Ba2Bi2O2Se3 (C2/m)

The starting structure is Materials Project mp-1104988.

Method
We optimised the atoms and lattice with plane-wave PBEsol in VASP, keeping the symmetry. For comparison we relaxed it with the machine-learned potential SevenNet-l3i5.

Computing times, on virtual CPUs of a shared server
Method | k-points | One run
PBEsol (VASP) | 7×7×7 | 4.4 min on 4 CPUs
SevenNet-l3i5 | n/a | under 1 s on 1 CPU
One run is the wall time to compute the 9-atom cell from scratch, at fixed geometry with those k-points, plus any analysis of its bands, orbitals and charges, which differs between methods.

Spin-orbit coupling is left out of the properties listed below, though the crystal holds Bi.

Structure
The crystal is monoclinic (C2/m). Its primitive cell in fractional coordinates:
a, b, c = 4.169, 7.271, 8.498 Å; α, β, γ = 76.05°, 104.2°, 106.66°
O 0.3137 0.4731 0.1542
O 0.6863 0.5269 0.8458
Se 0 0.5 0.5
Se 0.6395 0.0452 0.2337
Se 0.3605 0.9548 0.7663
Ba 0.9012 0.6984 0.1041
Ba 0.0988 0.3016 0.8959
Bi 0.6852 0.7405 0.6299
Bi 0.3148 0.2595 0.3701

Ba has 3 O at 2.60 to 2.62 and 1 Se at 3.30 Å; Bi has 1 O at 2.10 and 4 Se at 2.91 to 2.99 Å.

Stability
At 0 K, PBEsol finds no imaginary vibration at the zone centre.

Properties
Property | PBEsol | SevenNet-l3i5
Band gap (eV) | 1.27 | n/a
Formation energy (eV/atom) | −1.539 | −1.516
Volume per atom (Å³) | 26.13 | 27.50
Bulk modulus (GPa) | 42 | 29
Harmonic-mean electron mass (m_e) | 0.331 | n/a
Shear modulus (GPa) | 23 | 16
Debye temperature from elasticity (K) | 206 | 172
Highest TO phonon at Γ (cm⁻¹) | 526 | 514

In PBEsol the gap is indirect; the valence edge is mainly Se p.